Relaxed structures from a DFT study of Ge on Ba's site in BaTiO3 (R3m)

They can include metastable forms and reference structures, such as a clean host or a free molecule. Learned potentials proposed many of the starting structures, and made any amorphous part.

A periodic cell (Ba11GeO36Ti12), relaxed in r2SCAN:
60
Lattice="-5.6797 6.5584 -4.6628 2.8399 8.198 4.6628 5.6797 6.5584 -4.6628" pbc="T T T"
Ba 0.027 9.863 -6.988
O -2.856 9.781 -6.892
O 2.829 9.848 -6.945
O -1.443 12.294 -6.878
O 1.4 12.308 -6.851
O -0.007 14.779 -6.883
O 1.468 17.27 -6.894
Ti -0.008 13.115 -5.994
Ti -2.755 8.227 -5.841
Ba 0.009 6.545 -4.65
Ba 2.846 11.476 -4.659
O -2.987 6.524 -4.613
O 2.795 6.551 -4.595
O -1.433 8.986 -4.578
O 1.378 9.036 -4.559
O 4.245 9.063 -4.597
O -0.016 11.425 -4.555
Ba -2.836 11.478 -4.641
O 1.463 13.976 -4.563
O 4.24 13.966 -4.566
Ba 0.01 16.393 -4.639
O 2.857 16.417 -4.576
O -1.437 13.959 -4.548
Ti 5.673 9.751 -3.609
Ti 2.865 14.717 -3.558
Ti 0.047 9.837 -3.546
Ba 0.069 13.083 -2.361
Ba 0.029 3.255 -2.312
O -1.415 5.757 -2.275
Ba -2.859 8.163 -2.338
Ba 2.863 8.178 -2.343
Ba 5.722 13.103 -2.311
O 1.385 5.758 -2.239
O 0 8.172 -2.225
O -1.45 10.692 -2.235
O 1.443 10.659 -2.241
O 4.229 10.677 -2.232
O 2.856 13.106 -2.249
O 1.378 15.585 -2.234
O 4.282 15.601 -2.239
O -2.781 13.225 -2.095
O -1.491 15.501 -2.101
Ti 0.016 6.523 -1.239
Ti -2.825 11.401 -1.178
Ti 2.893 11.47 -1.221
Ti 5.739 16.315 -1.216
Ge -2.315 14.523 -0.52
Ba 0.014 9.825 0.009
O 1.407 2.522 0.095
O -0.016 4.907 0.081
O 1.455 7.372 0.109
O 2.858 9.823 0.106
O 1.373 12.329 0.081
O 4.271 12.312 0.085
O 7.045 12.281 0.102
O -1.435 12.377 0.07
Ti 2.855 8.186 1.076
Ti 0.016 13.056 1.146
Ti 5.751 13.144 1.065
O 1.373 9.051 2.387

A periodic cell (Ba11GeO36Ti12, charge +1, atomic moments summing to 0.8 μB), relaxed in r2SCAN:
60
Lattice="-5.6797 6.5584 -4.6628 2.8399 8.198 4.6628 5.6797 6.5584 -4.6628" pbc="T T T"
Ba 0.002 9.866 -6.97
O -2.865 9.779 -6.881
O 2.867 9.767 -6.886
O -1.423 12.292 -6.866
O 1.428 12.286 -6.871
O 0.006 14.774 -6.864
O 1.484 17.278 -6.87
Ti 0.014 13.122 -6.019
Ti -2.731 8.273 -5.777
Ti 2.737 8.268 -5.796
O -2.827 6.539 -4.563
O 2.823 6.524 -4.557
Ba -0.012 6.561 -4.628
O -1.426 9.016 -4.577
O 1.424 9.01 -4.581
O 4.279 9.042 -4.561
O -4.264 9.057 -4.556
Ba -2.855 11.465 -4.631
Ba 2.855 11.476 -4.638
O -1.435 13.953 -4.562
O 1.458 13.968 -4.556
Ba 0.016 16.406 -4.632
O 2.847 16.427 -4.577
O 1.397 18.848 -4.563
O 0.002 11.422 -4.543
O 4.224 13.979 -4.549
Ti 5.684 9.766 -3.602
Ti 0.014 9.92 -3.45
Ti 2.832 14.682 -3.525
Ba 2.865 8.197 -2.371
Ba -0.002 3.326 -2.313
Ba -2.856 8.181 -2.323
O 1.417 10.661 -2.25
Ba 0.019 13.126 -2.298
Ba 5.675 13.089 -2.314
O -1.397 5.759 -2.223
O 1.397 5.765 -2.227
O -0.002 8.185 -2.223
O -1.431 10.697 -2.249
O 4.203 10.692 -2.204
O 2.835 13.128 -2.25
O 1.361 15.601 -2.235
O 4.32 15.587 -2.224
O -2.83 13.265 -2.068
O -1.539 15.525 -2.064
Ti -0.008 6.534 -1.254
Ti 2.872 11.506 -1.19
Ti -2.858 11.373 -1.086
Ba -0.008 9.851 0.04
O -0.002 4.899 0.109
O 1.44 7.395 0.11
O 2.833 9.837 0.104
O -1.39 12.286 0.098
O 1.393 12.316 0.085
O 4.272 12.313 0.081
Ti 2.846 8.198 0.946
Ti -0.058 13.161 1.053
Ti 5.744 13.165 1.077
O 1.533 8.955 2.603
Ge 2.842 8.212 3.678

A periodic cell (Ba11GeO36Ti12, charge +1, atomic moments summing to 0.8 μB), relaxed in r2SCAN:
60
Lattice="-5.6797 6.5584 -4.6628 2.8399 8.198 4.6628 5.6797 6.5584 -4.6628" pbc="T T T"
Ba -0.022 9.844 -6.943
O 2.858 9.827 -6.921
O -2.827 9.884 -6.932
O -1.385 12.294 -6.862
O 1.45 12.3 -6.899
O 0.017 14.768 -6.887
O 1.493 17.271 -6.887
Ti 0.022 13.1 -6.009
Ti 2.723 8.31 -5.852
O -2.792 6.566 -4.612
Ba -0.006 6.558 -4.647
O 1.491 8.949 -4.598
O -1.366 9.038 -4.555
O 4.307 9.049 -4.594
O -4.226 9.054 -4.592
O 0.048 11.423 -4.563
Ba 2.849 11.493 -4.647
O 1.453 13.969 -4.567
O 4.233 13.958 -4.571
Ba -0.015 16.371 -4.642
O 2.859 16.412 -4.593
O 1.464 18.818 -4.551
O -1.447 13.93 -4.538
Ti 5.692 9.75 -3.615
Ti -0.102 9.9 -3.489
Ti 2.796 14.688 -3.528
Ba 2.879 8.175 -2.356
Ba 5.594 13.037 -2.378
Ba 0 3.289 -2.322
O 1.46 5.792 -2.308
Ba -2.85 8.178 -2.326
O -1.405 10.705 -2.281
Ba -0.041 13.133 -2.308
O 2.818 13.125 -2.255
O -1.369 15.623 -2.262
O 1.416 15.619 -2.251
O -1.357 5.771 -2.238
O 0.025 8.181 -2.215
O 1.45 10.668 -2.238
O 4.217 10.684 -2.232
O 4.338 15.576 -2.231
Ti -0.009 6.561 -1.246
Ti 2.809 11.456 -1.242
Ti -0.066 16.278 -1.158
Ti -2.915 11.393 -1.061
Ge 7.831 14.599 -0.702
Ba 2.829 4.922 0.032
Ba -0.005 9.824 0.027
O 6.072 14.682 -0.043
O 0.035 4.881 0.072
O 1.466 7.397 0.132
O 2.841 9.839 0.077
O -1.36 12.27 0.094
O 1.401 12.329 0.089
O 4.331 12.363 0.083
Ti 2.866 8.228 1.031
Ti -0.068 13.114 1.06
Ti 5.667 12.991 1.224
O 1.55 9.037 2.511
O 2.735 6.767 2.691

A periodic cell (Ba11GeO36Ti12, charge +2), relaxed in HSE06:
60
Lattice="-5.6797 6.5584 -4.6628 2.8399 8.198 4.6628 5.6797 6.5584 -4.6628" pbc="T T T"
Ba -0.024 9.842 -6.93
O 2.831 9.806 -6.864
O 1.448 12.292 -6.882
O -1.371 12.291 -6.81
O 0.042 14.757 -6.834
O 1.493 17.327 -6.835
Ti 0.071 13.096 -6.031
Ti -2.85 8.218 -5.778
O 4.714 8.581 -4.768
Ba 2.861 11.478 -4.681
O 1.59 8.91 -4.574
O -1.348 9.012 -4.588
O 0.057 11.389 -4.552
O 1.464 13.943 -4.558
O 2.862 16.389 -4.594
O -2.783 6.542 -4.544
O 4.214 13.964 -4.536
O -4.047 9.138 -4.394
O -1.474 13.974 -4.403
O 1.43 18.64 -4.428
Ti 5.841 9.725 -3.622
Ti 2.837 14.664 -3.6
Ti -0.127 9.948 -3.478
Ba 2.936 8.155 -2.414
Ba 5.618 13.039 -2.377
O 1.447 5.84 -2.33
Ba -2.799 8.166 -2.288
O -1.421 10.722 -2.311
O 1.421 10.666 -2.253
O 4.151 10.657 -2.274
O 2.802 13.109 -2.26
Ba -0.079 13.165 -2.283
O 2.762 3.259 -2.205
O -1.337 5.781 -2.208
O 0.012 8.191 -2.228
O 1.184 15.616 -2.227
O 4.22 15.585 -2.206
Ti 0.055 6.593 -1.349
Ti 2.776 11.445 -1.331
Ti 5.493 16.476 -1.265
Ti -2.94 11.44 -1.019
O 6.297 14.601 -0.096
Ba 2.851 4.953 -0.011
Ba 5.657 9.798 -0.01
Ba -0.029 9.866 -0.007
Ba 2.785 14.734 -0.015
O 0.008 4.73 0.092
O 1.452 7.346 0.069
O 2.862 9.829 0.059
O -1.359 12.251 0.101
O 1.386 12.322 0.093
O 4.419 12.422 0.082
Ti 2.762 8.237 0.958
Ti -0.071 13.15 1.014
Ti 5.781 13.008 1.109
O 1.341 9.057 2.262
Ba 2.831 11.572 2.26
O 2.632 6.865 2.883
O 3.896 9.081 2.899
Ge 2.26 8.518 3.72

A periodic cell (Ba11GeO36Ti12, charge +1, net moment 1 μB), relaxed in HSE06:
60
Lattice="-5.6797 6.5584 -4.6628 2.8399 8.198 4.6628 5.6797 6.5584 -4.6628" pbc="T T T"
O -2.782 9.884 -6.979
O 2.882 9.754 -6.898
O 1.459 12.307 -6.89
O 0.035 14.78 -6.888
O 1.496 17.275 -6.874
O -1.367 12.323 -6.822
Ti 0.029 13.127 -6.055
Ti 2.737 8.257 -5.862
Ba 2.864 11.481 -4.676
O 3.102 6.521 -4.611
O -2.772 6.573 -4.638
O 1.461 8.974 -4.576
O -4.207 9.078 -4.631
O -1.334 9.059 -4.55
O 4.304 9.1 -4.559
O 0.065 11.414 -4.552
O 1.474 13.993 -4.563
O 4.25 13.962 -4.599
O 2.831 16.446 -4.595
Ti 5.7 9.745 -3.666
Ti -0.026 9.868 -3.601
Ti 2.746 14.722 -3.531
Ti 2.714 4.86 -3.416
Ba -2.852 8.178 -2.367
Ba 2.885 8.184 -2.35
Ba 5.55 13.019 -2.414
Ba 2.817 18.076 -2.361
Ba -0.049 3.265 -2.316
O 1.471 5.767 -2.309
O -1.439 10.714 -2.262
Ba -0.046 13.116 -2.338
O 2.813 13.122 -2.276
O 1.445 15.604 -2.28
O -1.309 15.658 -2.289
O -1.348 5.784 -2.227
O 0.024 8.158 -2.211
O 1.448 10.676 -2.216
O 4.18 10.695 -2.19
O 4.344 15.583 -2.217
Ti 2.783 11.451 -1.259
Ti -0.09 6.609 -1.227
Ti -2.839 11.351 -1.191
Ti -0.08 16.302 -1.214
Ge 7.713 14.287 -0.592
Ba 2.833 4.932 0.004
Ba -0.013 9.832 0.014
Ba 5.648 9.841 -0.013
O 7.21 12.523 0.019
Ba 2.818 14.75 -0.008
O 0.037 4.873 0.094
O 1.461 7.396 0.135
O 4.215 7.412 0.143
O 2.795 9.835 0.134
O -1.313 12.28 0.099
O 1.405 12.352 0.1
O 4.335 12.36 0.104
Ti 2.831 8.196 1.046
Ti -0.057 13.149 1.003
O 2.804 6.705 2.614
O 1.515 8.898 2.632

A periodic cell (Ba11GeO36Ti12), relaxed in HSE06:
60
Lattice="-5.6797 6.5584 -4.6628 2.8399 8.198 4.6628 5.6797 6.5584 -4.6628" pbc="T T T"
Ba 0.002 9.877 -7.017
O 2.869 9.748 -6.86
O -2.864 9.757 -6.85
O -1.418 12.297 -6.84
O 1.42 12.294 -6.845
O 0.004 14.771 -6.849
O 1.489 17.289 -6.849
Ti 0 13.125 -6.047
Ba 2.856 11.482 -4.664
O -1.399 9.025 -4.552
O 1.401 9.026 -4.559
O 2.844 16.406 -4.558
O -2.788 6.526 -4.544
O 2.792 6.525 -4.536
O -4.264 9.094 -4.534
O 4.27 9.087 -4.538
O 0.004 11.408 -4.532
O -1.448 13.964 -4.54
O 1.47 13.981 -4.541
O 4.216 13.985 -4.534
O 1.366 18.839 -4.538
Ti 0.01 9.847 -3.588
Ti 5.676 9.778 -3.629
Ti 2.835 14.727 -3.598
Ba -2.857 8.18 -2.352
Ba 2.86 8.192 -2.369
Ba -0.001 3.307 -2.34
Ba 0.003 13.113 -2.342
Ba 5.675 13.103 -2.331
O -1.38 5.767 -2.196
O 1.385 5.769 -2.193
O -0.002 8.176 -2.208
O -1.465 10.714 -2.219
O 1.448 10.68 -2.219
O 4.207 10.7 -2.184
O 2.832 13.11 -2.229
O 1.349 15.607 -2.213
O 4.332 15.603 -2.206
O -2.831 13.231 -2.082
O -1.503 15.534 -2.079
Ti 0.001 6.545 -1.273
Ti 2.838 11.495 -1.257
Ti -2.839 11.419 -1.179
Ti 0.042 16.425 -1.199
Ti 5.641 16.42 -1.208
Ba 2.828 4.915 0.013
Ba 0.002 9.849 -0.001
Ba 5.678 9.858 0.003
Ba 2.842 14.739 0.007
O -0.002 4.897 0.135
O 1.452 7.403 0.135
O 2.835 9.818 0.127
O -1.353 12.275 0.122
O 1.387 12.325 0.118
O 4.291 12.326 0.126
Ti 2.846 8.198 0.996
Ti -0.046 13.16 1.03
Ti 5.727 13.161 1.033
O 1.509 8.969 2.59
Ge 2.842 8.196 3.87

A periodic cell (Ba11GeO36Ti12, charge +2), relaxed in DD-RSH-CAM:
60
Lattice="-5.6797 6.5584 -4.6628 2.8399 8.198 4.6628 5.6797 6.5584 -4.6628" pbc="T T T"
Ba -0.03 9.832 -6.91
O 2.838 9.795 -6.883
O 1.45 12.286 -6.889
O -1.357 12.3 -6.806
O 0.047 14.749 -6.834
O 1.508 17.327 -6.815
Ti 0.089 13.086 -6.031
Ti -2.852 8.227 -5.772
O 4.749 8.561 -4.772
Ba 2.87 11.465 -4.692
O 1.633 8.884 -4.601
O -1.343 9.016 -4.587
O 0.053 11.395 -4.559
O 1.461 13.941 -4.564
O 2.864 16.387 -4.588
O -2.787 6.534 -4.537
O 4.205 13.963 -4.537
O -4.032 9.125 -4.391
O 1.44 18.637 -4.415
Ti 5.852 9.683 -3.629
Ti 2.838 14.65 -3.598
Ti -0.148 9.968 -3.461
Ba -0.003 3.384 -2.405
Ba 2.948 8.157 -2.429
Ba 5.611 13.016 -2.378
O 1.455 5.854 -2.314
Ba -2.796 8.165 -2.283
O -1.406 10.712 -2.327
O 1.404 10.67 -2.265
O 2.789 13.109 -2.266
Ba -0.097 13.188 -2.293
O 2.768 3.267 -2.195
O -1.316 5.79 -2.2
O 0.018 8.201 -2.241
O 4.119 10.666 -2.241
O 1.175 15.623 -2.219
O 4.223 15.574 -2.225
Ti 0.07 6.617 -1.363
Ti 2.741 11.442 -1.338
Ti 5.499 16.463 -1.295
Ti -2.957 11.446 -0.985
O 6.318 14.593 -0.105
Ba 2.839 4.962 -0.009
Ba 5.644 9.799 -0.008
Ba -0.045 9.87 -0.008
Ba 2.786 14.739 -0.025
O 0.003 4.685 0.121
O 1.424 7.357 0.064
O 2.827 9.841 0.054
O -1.356 12.255 0.101
O 1.381 12.326 0.086
O 4.442 12.451 0.11
O 4.168 7.442 0.267
Ti 2.729 8.256 0.943
Ti -0.074 13.15 1.01
Ti 5.798 13.021 1.118
O 1.351 9.05 2.269
O 2.631 6.87 2.885
O 3.899 9.083 2.895
Ge 2.275 8.509 3.713

A periodic cell (Ba11GeO36Ti12, charge +1, net moment 1 μB), relaxed in DD-RSH-CAM:
60
Lattice="-5.6797 6.5584 -4.6628 2.8399 8.198 4.6628 5.6797 6.5584 -4.6628" pbc="T T T"
O -2.778 9.885 -6.978
Ba -0.017 9.879 -7.02
O 2.885 9.736 -6.889
O 1.464 12.313 -6.901
O 0.038 14.775 -6.893
O 1.501 17.272 -6.871
O -1.355 12.33 -6.822
Ti 0.042 13.125 -6.065
Ti 2.736 8.248 -5.86
Ba 2.854 11.474 -4.681
O 3.109 6.506 -4.608
O -2.768 6.571 -4.642
O 1.463 8.972 -4.573
O -4.206 9.075 -4.633
O 4.308 9.096 -4.557
O 1.479 14 -4.568
O 4.242 13.96 -4.596
O 2.836 16.444 -4.593
O -1.321 9.061 -4.544
O 0.065 11.408 -4.549
Ti 5.709 9.731 -3.68
Ti -0.015 9.869 -3.603
Ti 2.743 14.725 -3.537
Ti 2.709 4.857 -3.413
Ba -2.84 8.188 -2.374
Ba 5.546 13.014 -2.421
Ba -0.043 13.123 -2.354
Ba -0.048 3.266 -2.319
O 1.474 5.767 -2.303
Ba 2.881 8.191 -2.349
O -1.444 10.721 -2.255
O 2.811 13.119 -2.275
O 1.44 15.609 -2.279
O -1.304 15.664 -2.289
O -1.338 5.792 -2.22
O 0.025 8.155 -2.205
O 1.438 10.681 -2.211
O 4.162 10.705 -2.175
O 4.343 15.583 -2.212
Ti 2.767 11.455 -1.263
Ti -0.078 6.615 -1.229
Ti -2.843 11.351 -1.191
Ti -0.079 16.304 -1.222
Ge 7.699 14.274 -0.606
Ba 2.839 4.928 0
Ba -0.013 9.832 0.015
Ba 5.645 9.846 -0.016
O 7.204 12.53 0.02
Ba 2.825 14.755 -0.012
O 0.034 4.86 0.101
O 1.462 7.398 0.14
O 4.203 7.422 0.147
O 2.785 9.831 0.142
O -1.31 12.282 0.097
O 1.398 12.36 0.103
O 4.334 12.364 0.114
Ti 2.826 8.198 1.049
Ti -0.061 13.156 0.992
O 2.792 6.7 2.62
O 1.506 8.886 2.638

A periodic cell (Ba11GeO36Ti12), relaxed in DD-RSH-CAM:
60
Lattice="-5.6797 6.5584 -4.6628 2.8399 8.198 4.6628 5.6797 6.5584 -4.6628" pbc="T T T"
Ba 0.001 9.875 -7.016
O 2.869 9.736 -6.853
O 0.002 14.768 -6.851
O -2.866 9.746 -6.843
O -1.414 12.301 -6.842
O 1.415 12.298 -6.846
O 1.499 17.296 -6.84
Ti 0 13.128 -6.059
Ba 2.855 11.483 -4.67
O 1.398 9.024 -4.557
O 2.846 16.405 -4.554
O -2.786 6.521 -4.543
O 2.789 6.52 -4.535
O -1.396 9.023 -4.549
O 4.272 9.091 -4.537
O 0.004 11.396 -4.53
O 1.477 13.988 -4.54
O 4.211 13.987 -4.531
O 1.36 18.837 -4.534
Ti 0.011 9.842 -3.593
Ti 5.675 9.776 -3.634
Ti 2.836 14.731 -3.601
Ba -2.856 8.183 -2.352
Ba 2.859 8.193 -2.374
Ba 0.004 13.111 -2.352
Ba -0.001 3.31 -2.344
Ba 5.674 13.1 -2.335
O -1.374 5.771 -2.192
O 1.38 5.773 -2.19
O -0.001 8.172 -2.207
O -1.469 10.718 -2.212
O 1.451 10.682 -2.218
O 4.199 10.704 -2.18
O 2.83 13.106 -2.228
O 1.341 15.607 -2.208
O 4.339 15.604 -2.201
O -2.831 13.236 -2.079
O -1.507 15.531 -2.076
Ti 0.002 6.548 -1.275
Ti 2.835 11.496 -1.262
Ti -2.835 11.423 -1.175
Ti 0.04 16.421 -1.195
Ti 5.644 16.417 -1.204
Ba 2.83 4.911 0.011
Ba 0 9.851 -0.001
Ba 5.679 9.86 0
Ba 2.842 14.737 0.004
O 1.413 2.539 0.131
O -0.002 4.888 0.137
O 1.455 7.405 0.134
O 4.225 7.41 0.12
O 2.833 9.814 0.126
O -1.347 12.275 0.126
O 1.381 12.328 0.12
O 4.296 12.33 0.128
Ti 2.845 8.2 0.988
Ti -0.046 13.163 1.027
Ti 5.728 13.163 1.029
O 1.513 8.966 2.593
Ge 2.843 8.196 3.853

A periodic cell (Ba11GeO36Ti12, charge +2), relaxed in r2SCAN:
60
Lattice="-5.6797 6.5584 -4.6628 2.8399 8.198 4.6628 5.6797 6.5584 -4.6628" pbc="T T T"
Ba -0.026 9.841 -6.924
O 2.846 9.823 -6.887
O 1.453 12.288 -6.9
O 1.475 17.306 -6.869
O -1.387 12.287 -6.836
O 0.039 14.762 -6.847
Ti 0.062 13.088 -6.004
Ti -2.824 8.196 -5.736
O 4.684 8.609 -4.768
Ba -2.817 11.504 -4.652
Ba 2.853 11.472 -4.664
O -2.779 6.55 -4.555
O 1.575 8.92 -4.578
O -1.364 9.005 -4.599
O 0.056 11.411 -4.573
O 1.45 13.933 -4.571
O 4.23 13.949 -4.56
Ba -0.021 16.355 -4.649
O 2.857 16.396 -4.595
O 1.417 18.676 -4.459
O -4.073 9.128 -4.437
O -1.453 13.956 -4.447
Ti 5.832 9.755 -3.576
Ti 2.82 14.655 -3.56
Ti -0.097 9.946 -3.448
Ba -0.003 3.357 -2.38
Ba 2.936 8.156 -2.4
Ba 5.619 13.049 -2.363
O 1.452 5.816 -2.338
Ba -2.814 8.178 -2.275
O -1.409 10.702 -2.319
O 1.431 10.662 -2.255
O 4.18 10.655 -2.289
O 2.802 13.122 -2.268
Ba -0.082 13.157 -2.276
O 1.236 15.605 -2.255
O 2.774 3.277 -2.236
O -1.357 5.766 -2.231
O 0.021 8.184 -2.237
O 4.23 15.574 -2.22
Ti 0.025 6.575 -1.304
Ti 2.795 11.449 -1.274
Ti 5.516 16.471 -1.255
Ti -2.954 11.464 -0.981
O 6.267 14.619 -0.107
Ba -0.032 9.847 -0.004
Ba 2.81 14.747 0.003
O 0.006 4.777 0.068
O 1.455 7.341 0.065
O 2.871 9.833 0.056
O -1.374 12.258 0.095
O 1.401 12.314 0.071
O 4.371 12.398 0.064
Ti 2.783 8.22 0.974
Ti -0.071 13.148 1.059
Ti 5.729 13.022 1.172
O 1.351 9.065 2.248
O 2.641 6.873 2.837
O 3.91 9.073 2.875
Ge 2.27 8.525 3.738

A periodic cell (Ba11GeO36Ti12, charge +1, atomic moments summing to 0.7 μB), relaxed in r2SCAN:
60
Lattice="-5.6797 6.5584 -4.6628 2.8399 8.198 4.6628 5.6797 6.5584 -4.6628" pbc="T T T"
O -2.781 9.882 -6.984
Ba -0.023 9.868 -6.996
O 2.881 9.783 -6.927
O 1.458 12.292 -6.91
O 0.025 14.785 -6.9
O 1.484 17.275 -6.888
O -1.38 12.318 -6.847
Ti 0.023 13.116 -6.014
Ti 2.751 8.262 -5.85
Ba -0.003 6.548 -4.647
O 3.11 6.532 -4.628
O -2.777 6.575 -4.636
O -1.362 9.042 -4.571
O 1.455 8.973 -4.599
O -4.22 9.057 -4.624
O 4.284 9.083 -4.579
O 0.045 11.429 -4.575
Ba 2.839 11.476 -4.649
O 4.266 13.94 -4.624
O 1.467 13.98 -4.582
O 2.838 16.441 -4.597
O -1.437 13.954 -4.548
Ti 5.682 9.735 -3.629
Ti -0.039 9.865 -3.563
Ti 2.74 14.723 -3.484
Ti 2.731 4.862 -3.4
Ba 5.568 13.03 -2.401
Ba -0.026 3.259 -2.307
O 1.464 5.758 -2.314
Ba -2.861 8.177 -2.337
Ba 2.866 8.181 -2.341
O -1.425 10.699 -2.281
Ba -0.027 13.113 -2.319
O 2.825 13.128 -2.283
O -1.319 15.64 -2.299
O 1.462 15.592 -2.288
O -1.371 5.761 -2.249
O 0.02 8.168 -2.24
O 1.441 10.664 -2.235
O 4.197 10.679 -2.213
O 4.343 15.575 -2.242
O -2.858 13.263 -2.062
Ti -0.1 6.594 -1.194
Ti -2.835 11.361 -1.169
Ti 2.797 11.444 -1.225
Ti -0.086 16.289 -1.156
Ge 7.745 14.313 -0.583
Ba 2.822 4.926 0.017
Ba -0.001 9.816 0.017
Ba 5.662 9.844 0.005
O 7.227 12.524 0.011
O 0.024 4.881 0.07
O 1.47 7.395 0.125
O 2.813 9.841 0.114
O -1.327 12.269 0.087
O 1.418 12.338 0.081
O 4.331 12.348 0.074
Ti 2.859 8.194 1.066
Ti -0.057 13.118 1.06
O 1.53 8.912 2.615
